Relaxed structures from a DFT study of C on Ga's site in GaAs (F-43m)

They can include metastable forms and reference structures, such as a clean host or a free molecule. Learned potentials proposed many of the starting structures, and made any amorphous part.

A periodic cell (As27CGa26, charge +1), relaxed in HSE06:
54
Lattice="-8.502 0 8.502 0 8.502 8.502 -8.502 8.502 0" pbc="T T T"
Ga -2.789 2.795 0.036
Ga -5.704 5.705 0.043
Ga -2.798 0.05 2.797
Ga -5.661 2.834 2.84
Ga -0.036 2.797 2.791
Ga -8.464 5.706 2.798
Ga -2.835 5.663 2.837
Ga -5.707 8.47 2.796
As -4.25 4.252 4.252
As -7.082 7.087 4.265
As -9.91 9.921 4.264
Ga -5.705 0.054 5.705
Ga -8.466 2.795 5.713
Ga -2.839 2.835 5.662
Ga -5.664 5.663 5.666
Ga -0.04 5.706 5.704
Ga -8.498 8.501 5.683
Ga -2.794 8.472 5.708
As -7.09 4.265 7.089
As -9.925 7.079 7.078
As -4.263 7.091 7.083
As -12.736 9.921 7.095
As -7.077 9.928 7.078
As -9.918 12.736 7.085
Ga -5.714 2.794 8.462
Ga -8.502 5.685 8.503
Ga -2.799 5.707 8.46
Ga -11.32 8.5 8.506
Ga -5.683 8.502 8.499
Ga -8.502 11.321 8.503
C -8.497 16.97 8.505
As -15.78 9.73 9.726
As -9.74 15.78 9.737
As -9.914 4.263 9.915
As -12.738 7.088 9.925
As -7.076 7.079 9.927
As -9.926 9.928 9.927
As -4.262 9.921 9.91
As -7.084 12.735 9.923
As -12.746 12.757 9.906
Ga -8.505 8.501 11.32
Ga -11.342 11.345 11.34
Ga -14.159 14.165 11.344
As -9.921 7.09 12.741
As -7.094 9.922 12.739
As -9.906 12.759 12.746
As -12.753 9.911 12.752
As -15.595 12.76 12.761
As -12.754 15.604 12.756
Ga -14.164 11.345 14.165
Ga -11.345 14.166 14.161
As -12.761 12.761 15.599
As -9.723 9.726 15.786
As -15.764 15.778 15.768

A periodic cell (As27CGa26, net moment 1 μB), relaxed in HSE06:
54
Lattice="-8.502 0 8.502 0 8.502 8.502 -8.502 8.502 0" pbc="T T T"
Ga -2.785 2.786 0.034
Ga -0.03 2.789 2.78
Ga -5.672 2.854 2.825
Ga -5.724 8.491 2.775
As -7.097 7.092 4.246
As -9.931 9.921 4.25
As -4.254 4.264 4.251
Ga -8.472 2.784 5.717
Ga -2.829 2.854 5.666
Ga -5.669 5.685 5.661
Ga -8.507 8.512 5.668
Ga -2.78 8.486 5.719
As -7.086 4.27 7.08
As -9.931 7.087 7.073
As -4.252 7.091 7.09
As -12.748 9.924 7.069
As -7.083 9.933 7.076
As -9.916 12.776 7.088
Ga -5.719 2.788 8.468
Ga -8.504 5.688 8.496
Ga -2.801 5.717 8.515
Ga -11.333 8.515 8.496
Ga -5.677 8.511 8.499
Ga -8.505 11.344 8.497
C -8.494 16.99 8.504
As -15.787 9.756 9.713
As -9.79 15.782 9.771
As -9.919 4.272 9.917
As -12.753 7.092 9.907
As -7.082 7.089 9.925
As -9.925 9.935 9.921
As -4.259 9.919 9.927
As -12.768 12.741 9.905
As -7.095 12.773 9.912
Ga -11.343 5.68 11.335
Ga -8.504 8.514 11.331
Ga -11.35 11.345 11.344
Ga -14.168 14.159 11.338
Ga -8.523 14.222 11.292
Ga -11.314 16.994 11.307
As -9.913 7.088 12.749
As -7.073 9.925 12.743
As -15.6 12.743 12.739
As -12.755 9.902 12.752
As -9.905 12.739 12.762
As -12.758 15.586 12.751
Ga -8.489 5.718 14.204
Ga -5.697 8.497 14.194
Ga -14.161 11.347 14.157
Ga -11.345 14.156 14.158
As -12.742 12.743 15.6
As -15.731 15.783 15.722
As -9.719 9.744 15.792
Ga -14.212 14.221 16.989

A periodic cell (As27CGa26, charge -1), relaxed in HSE06:
54
Lattice="-8.502 0 8.502 0 8.502 8.502 -8.502 8.502 0" pbc="T T T"
Ga -2.764 2.776 0.032
C -8.478 8.471 0.023
Ga -5.676 2.87 2.831
As -7.094 7.097 4.241
As -4.242 4.276 4.256
As -9.933 9.931 4.251
Ga -8.473 2.778 5.741
Ga -5.662 5.699 5.669
Ga -8.501 8.524 5.665
Ga -11.317 11.37 5.686
Ga -2.752 8.506 5.755
As -7.071 4.275 7.092
As -9.919 7.096 7.082
As -4.236 7.091 7.109
As -12.748 9.93 7.073
As -7.077 9.939 7.089
As -9.902 12.806 7.101
Ga -5.714 2.787 8.5
Ga -8.497 5.688 8.508
Ga -11.332 8.523 8.503
Ga -5.656 8.525 8.514
Ga -8.495 11.365 8.508
Ga -11.293 14.229 8.571
As -15.787 9.782 9.709
As -9.827 15.784 9.818
As -9.913 4.273 9.934
As -12.76 7.098 9.909
As -7.07 7.096 9.932
As -9.912 9.94 9.929
As -12.769 12.735 9.914
As -7.087 12.807 9.916
As -4.244 9.928 9.954
Ga -8.5 2.783 11.285
Ga -11.331 5.703 11.343
Ga -14.234 8.524 11.269
Ga -8.49 8.522 11.35
Ga -14.162 14.15 11.346
Ga -8.561 14.234 11.3
Ga -11.319 16.957 11.334
Ga -11.345 11.348 11.36
As -15.594 12.733 12.739
As -9.894 7.093 12.775
As -12.739 9.889 12.767
As -7.054 9.926 12.766
As -9.893 12.728 12.787
As -12.748 15.567 12.758
Ga -14.145 11.347 14.162
Ga -11.333 14.148 14.173
Ga -16.932 14.23 14.218
Ga -14.168 16.958 14.189
As -12.717 12.727 15.614
As -15.68 15.787 15.685
As -9.693 9.758 15.816
Ga -14.203 14.233 16.947

A periodic cell (As27CGa26, charge -2, net moment 1 μB), relaxed in HSE06:
54
Lattice="-8.502 0 8.502 0 8.502 8.502 -8.502 8.502 0" pbc="T T T"
C -7.9 7.876 0.595
Ga -0.014 2.749 2.741
Ga -5.659 2.839 2.844
Ga -8.514 5.704 2.828
As -9.945 9.92 4.235
As -4.239 4.278 4.261
As -7.071 7.096 4.263
Ga -2.819 2.859 5.678
Ga -5.653 5.695 5.701
Ga -8.505 8.522 5.657
As -7.109 4.251 7.06
As -9.935 7.098 7.067
As -4.216 7.137 7.083
As -12.761 9.926 7.06
As -7.085 9.95 7.076
As -9.913 12.799 7.096
Ga -5.756 2.755 8.486
Ga -14.167 5.697 8.496
Ga -8.512 5.673 8.491
Ga -11.343 8.522 8.499
Ga -5.656 8.533 8.501
Ga -8.494 11.373 8.509
Ga -11.269 14.277 8.553
As -15.721 9.65 9.775
As -9.668 15.734 9.824
As -9.94 4.249 9.894
As -12.734 7.095 9.935
As -7.101 7.115 9.906
As -9.928 9.952 9.92
As -4.23 9.962 9.901
As -12.802 12.767 9.866
As -7.066 12.778 9.938
Ga -2.796 8.463 11.25
Ga -5.689 5.669 11.32
Ga -14.181 8.532 11.321
Ga -11.377 11.387 11.319
Ga -11.297 5.694 11.353
Ga -8.504 8.535 11.351
As -12.762 9.948 12.743
As -15.644 12.765 12.71
As -9.943 12.787 12.739
As -12.802 15.636 12.711
As -9.921 7.138 12.793
As -7.106 9.966 12.777
Ga -14.188 11.385 14.129
Ga -11.384 14.206 14.122
Ga -5.751 8.473 14.213
Ga -11.277 8.649 14.233
Ga -8.621 11.323 14.203
Ga -16.959 14.276 14.245
As -12.763 12.781 15.563
As -9.769 9.838 15.739
As -15.667 15.729 15.844
Ga -11.304 11.318 16.889

A periodic cell (As27CGa26, charge -3), relaxed in HSE06:
54
Lattice="-8.502 0 8.502 0 8.502 8.502 -8.502 8.502 0" pbc="T T T"
Ga -5.638 5.627 0.021
C -7.947 7.526 0.565
Ga -11.191 8.519 2.747
Ga -5.643 2.81 2.86
Ga -8.482 5.628 2.86
As -7.082 7.117 4.223
As -9.851 10.018 4.201
As -4.245 4.288 4.255
Ga -11.359 5.719 5.642
Ga -8.511 8.536 5.63
Ga -2.846 2.819 5.655
Ga -5.682 5.716 5.679
Ga -8.579 2.844 5.763
Ga -14.257 8.518 5.817
As -7.07 4.281 7.106
As -9.924 7.134 7.078
As -4.219 7.153 7.052
As -7.07 9.956 7.061
As -9.934 12.755 7.069
As -12.802 10.021 7.154
Ga -11.241 2.842 8.424
Ga -8.504 5.703 8.499
Ga -2.788 5.736 8.487
Ga -11.372 8.538 8.49
Ga -5.637 8.549 8.5
Ga -8.499 11.355 8.503
Ga -14.346 11.291 8.723
As -15.99 9.502 9.516
As -9.665 15.546 9.784
As -9.897 4.28 9.932
As -12.775 7.117 9.922
As -7.082 7.146 9.924
As -9.941 9.957 9.932
As -4.191 9.963 9.905
As -12.76 12.859 9.898
As -7.053 12.721 9.95
Ga -14.359 8.613 11.144
Ga -16.788 11.29 11.161
Ga -11.321 5.717 11.324
Ga -11.392 11.408 11.332
Ga -5.632 5.756 11.371
Ga -8.504 8.552 11.368
As -12.843 9.941 12.661
As -15.606 12.858 12.748
As -9.95 7.156 12.787
As -7.099 9.964 12.815
As -9.94 12.762 12.786
As -12.743 15.727 12.764
Ga -14.172 11.407 14.114
Ga -8.516 5.739 14.219
Ga -11.31 8.709 14.198
As -12.716 12.762 15.565
As -9.75 9.828 15.756
As -15.724 15.546 15.854

A periodic cell (As27CGa26, charge +1), relaxed in DD-RSH-CAM:
54
Lattice="-8.502 0 8.502 0 8.502 8.502 -8.502 8.502 0" pbc="T T T"
Ga -2.787 2.792 0.031
Ga -5.706 5.708 0.038
Ga -2.796 0.045 2.795
Ga -5.661 2.834 2.839
Ga -0.031 2.794 2.789
Ga -8.469 5.709 2.795
Ga -2.834 5.663 2.837
Ga -5.71 8.474 2.793
As -4.25 4.252 4.252
As -7.082 7.088 4.263
As -9.909 9.92 4.263
Ga -5.708 0.049 5.708
Ga -8.471 2.792 5.716
Ga -2.838 2.835 5.662
Ga -5.665 5.664 5.667
Ga -0.035 5.709 5.707
Ga -8.498 8.5 5.682
Ga -2.791 8.476 5.711
As -7.09 4.264 7.09
As -9.925 7.079 7.077
As -4.261 7.091 7.083
As -12.737 9.92 7.095
As -7.077 9.928 7.078
As -9.918 12.738 7.086
Ga -5.716 2.791 8.467
Ga -8.502 5.684 8.503
Ga -2.796 5.709 8.465
Ga -11.321 8.499 8.507
Ga -5.682 8.501 8.499
Ga -8.501 11.322 8.503
C -8.497 16.97 8.505
As -15.784 9.727 9.722
As -9.737 15.784 9.734
As -9.914 4.262 9.915
As -12.74 7.089 9.924
As -7.076 7.079 9.927
As -9.926 9.928 9.927
As -4.261 9.921 9.909
As -7.084 12.737 9.922
As -12.746 12.757 9.904
Ga -8.505 8.5 11.321
Ga -11.342 11.345 11.34
Ga -14.159 14.165 11.345
As -9.921 7.09 12.743
As -7.095 9.922 12.741
As -9.905 12.759 12.746
As -12.753 9.91 12.752
As -15.597 12.76 12.761
As -12.754 15.606 12.756
Ga -14.164 11.345 14.165
Ga -11.346 14.165 14.16
As -12.761 12.761 15.601
As -9.72 9.723 15.789
As -15.767 15.782 15.771

A periodic cell (As27CGa26, net moment 1 μB), relaxed in DD-RSH-CAM:
54
Lattice="-8.502 0 8.502 0 8.502 8.502 -8.502 8.502 0" pbc="T T T"
Ga -2.781 2.783 0.029
Ga -0.025 2.786 2.776
Ga -5.673 2.854 2.825
Ga -5.727 8.497 2.772
As -7.096 7.092 4.243
As -9.93 9.921 4.248
As -4.254 4.264 4.25
Ga -8.476 2.781 5.721
Ga -2.829 2.854 5.667
Ga -5.669 5.686 5.661
Ga -8.506 8.511 5.667
Ga -2.777 8.492 5.723
As -7.086 4.269 7.08
As -9.931 7.087 7.073
As -4.25 7.092 7.09
As -12.749 9.924 7.07
As -7.083 9.934 7.076
As -9.915 12.778 7.088
Ga -5.722 2.785 8.472
Ga -8.504 5.687 8.496
Ga -2.8 5.719 8.519
Ga -11.334 8.514 8.497
Ga -5.676 8.511 8.498
Ga -8.505 11.345 8.498
C -8.494 16.99 8.504
As -15.79 9.753 9.709
As -9.785 15.784 9.767
As -9.919 4.271 9.916
As -12.755 7.092 9.907
As -7.082 7.089 9.925
As -9.926 9.935 9.922
As -4.258 9.919 9.926
As -12.768 12.74 9.902
As -7.095 12.775 9.912
Ga -11.343 5.681 11.335
Ga -8.505 8.514 11.331
Ga -11.351 11.345 11.345
Ga -14.168 14.157 11.338
Ga -8.527 14.223 11.291
Ga -11.311 16.992 11.303
As -7.074 9.925 12.745
As -15.602 12.742 12.739
As -9.914 7.088 12.751
As -12.755 9.898 12.752
As -9.903 12.738 12.762
As -12.758 15.587 12.751
Ga -8.485 5.72 14.206
Ga -5.7 8.495 14.197
Ga -14.16 11.346 14.156
Ga -11.345 14.154 14.159
As -12.742 12.741 15.602
As -15.735 15.786 15.727
As -9.715 9.742 15.796
Ga -14.214 14.222 16.984

A periodic cell (As27CGa26, charge -1), relaxed in DD-RSH-CAM:
54
Lattice="-8.502 0 8.502 0 8.502 8.502 -8.502 8.502 0" pbc="T T T"
Ga -2.759 2.772 0.027
C -8.478 8.467 0.023
Ga -5.677 2.87 2.831
As -7.093 7.097 4.238
As -9.932 9.932 4.249
As -4.242 4.277 4.256
Ga -8.478 2.773 5.747
Ga -5.663 5.701 5.67
Ga -8.5 8.524 5.664
Ga -11.316 11.371 5.686
As -7.072 4.274 7.091
As -9.919 7.096 7.082
As -4.234 7.092 7.108
As -12.749 9.931 7.073
As -7.076 9.94 7.088
As -9.902 12.809 7.102
Ga -5.719 2.783 8.504
Ga -8.497 5.687 8.508
Ga -11.333 8.523 8.504
Ga -5.655 8.524 8.513
Ga -8.495 11.366 8.508
Ga -11.292 14.231 8.574
As -15.79 9.778 9.705
As -9.822 15.786 9.814
As -9.913 4.272 9.934
As -12.763 7.099 9.91
As -7.071 7.096 9.932
As -9.913 9.941 9.93
As -12.768 12.733 9.911
As -7.088 12.811 9.916
As -4.243 9.93 9.953
Ga -11.331 5.704 11.342
Ga -14.238 8.53 11.266
Ga -16.998 11.282 11.279
Ga -14.163 14.148 11.345
Ga -8.564 14.235 11.299
Ga -11.317 16.957 11.331
Ga -8.491 8.523 11.351
Ga -11.346 11.347 11.362
As -15.597 12.731 12.74
As -9.895 7.094 12.777
As -12.738 9.884 12.768
As -7.055 9.928 12.768
As -9.889 12.726 12.788
As -12.747 15.567 12.758
Ga -14.143 11.347 14.161
Ga -11.332 14.146 14.173
Ga -16.929 14.232 14.219
Ga -14.171 16.958 14.191
Ga -11.25 8.512 14.261
As -12.717 12.725 15.618
As -15.684 15.789 15.69
As -9.689 9.754 15.821
Ga -14.204 14.235 16.944

A periodic cell (As27CGa26, charge -2, net moment 1 μB), relaxed in DD-RSH-CAM:
54
Lattice="-8.502 0 8.502 0 8.502 8.502 -8.502 8.502 0" pbc="T T T"
C -7.9 7.872 0.594
Ga -0.01 2.747 2.736
Ga -5.659 2.842 2.844
Ga -8.517 5.706 2.828
As -9.946 9.919 4.233
As -4.239 4.279 4.262
As -7.07 7.098 4.262
Ga -5.652 5.696 5.7
Ga -8.505 8.522 5.656
Ga -11.32 11.361 5.678
As -7.108 4.252 7.059
As -9.936 7.097 7.066
As -4.215 7.136 7.083
As -12.763 9.925 7.059
As -7.086 9.951 7.075
As -9.912 12.803 7.096
Ga -5.761 2.753 8.489
Ga -14.165 5.699 8.493
Ga -8.512 5.672 8.491
Ga -11.343 8.522 8.498
Ga -5.656 8.533 8.5
Ga -8.494 11.374 8.509
Ga -11.27 14.278 8.559
As -15.73 9.652 9.765
As -9.672 15.739 9.82
As -9.941 4.249 9.895
As -12.734 7.097 9.936
As -7.103 7.116 9.904
As -9.928 9.953 9.92
As -4.232 9.964 9.9
As -12.805 12.766 9.862
As -7.067 12.781 9.937
Ga -2.798 8.462 11.245
Ga -5.692 5.668 11.317
Ga -14.184 8.539 11.319
Ga -11.379 11.388 11.317
Ga -11.297 5.695 11.354
Ga -8.505 8.535 11.351
As -12.758 9.947 12.747
As -15.648 12.764 12.707
As -9.943 12.784 12.741
As -12.805 15.637 12.708
As -9.92 7.138 12.795
As -7.106 9.968 12.776
Ga -14.189 11.385 14.128
Ga -11.385 14.208 14.121
Ga -5.755 8.473 14.211
Ga -11.269 8.65 14.242
Ga -8.621 11.317 14.211
Ga -16.953 14.278 14.244
As -12.76 12.778 15.564
As -9.747 9.819 15.761
As -15.67 15.734 15.84
Ga -11.297 11.312 16.889

A periodic cell (As27CGa26, charge -3), relaxed in DD-RSH-CAM:
54
Lattice="-8.502 0 8.502 0 8.502 8.502 -8.502 8.502 0" pbc="T T T"
Ga -5.64 5.626 0.018
C -7.939 7.526 0.573
Ga -11.187 8.517 2.741
Ga -5.641 2.809 2.862
Ga -8.485 5.627 2.857
As -7.083 7.118 4.221
As -9.845 10.021 4.195
As -4.245 4.289 4.255
Ga -11.361 5.722 5.64
Ga -8.511 8.536 5.629
Ga -2.847 2.817 5.654
Ga -5.682 5.716 5.678
Ga -8.579 2.838 5.771
Ga -14.263 8.516 5.821
As -4.22 7.154 7.049
As -7.067 4.279 7.109
As -9.924 7.135 7.078
As -7.07 9.957 7.06
As -9.935 12.755 7.068
As -12.808 10.023 7.159
Ga -11.233 2.835 8.424
Ga -8.504 5.702 8.499
Ga -2.79 5.739 8.486
Ga -11.372 8.538 8.491
Ga -5.637 8.55 8.498
Ga -8.5 11.355 8.502
Ga -14.353 11.289 8.733
As -16 9.502 9.505
As -9.666 15.554 9.777
As -9.893 4.277 9.936
As -12.777 7.118 9.921
As -7.083 7.148 9.922
As -9.943 9.958 9.932
As -4.191 9.962 9.905
As -7.053 12.718 9.949
As -12.763 12.86 9.897
Ga -14.364 8.617 11.138
Ga -16.777 11.288 11.154
Ga -11.321 5.717 11.323
Ga -11.393 11.409 11.332
Ga -5.633 5.76 11.371
Ga -8.505 8.552 11.368
As -12.845 9.938 12.659
As -15.607 12.86 12.745
As -9.953 7.157 12.787
As -7.099 9.963 12.816
As -9.939 12.759 12.79
As -12.743 15.734 12.763
Ga -14.172 11.408 14.113
Ga -8.516 5.742 14.217
Ga -11.306 8.713 14.202
As -12.712 12.759 15.566
As -9.733 9.809 15.774
As -15.729 15.553 15.854
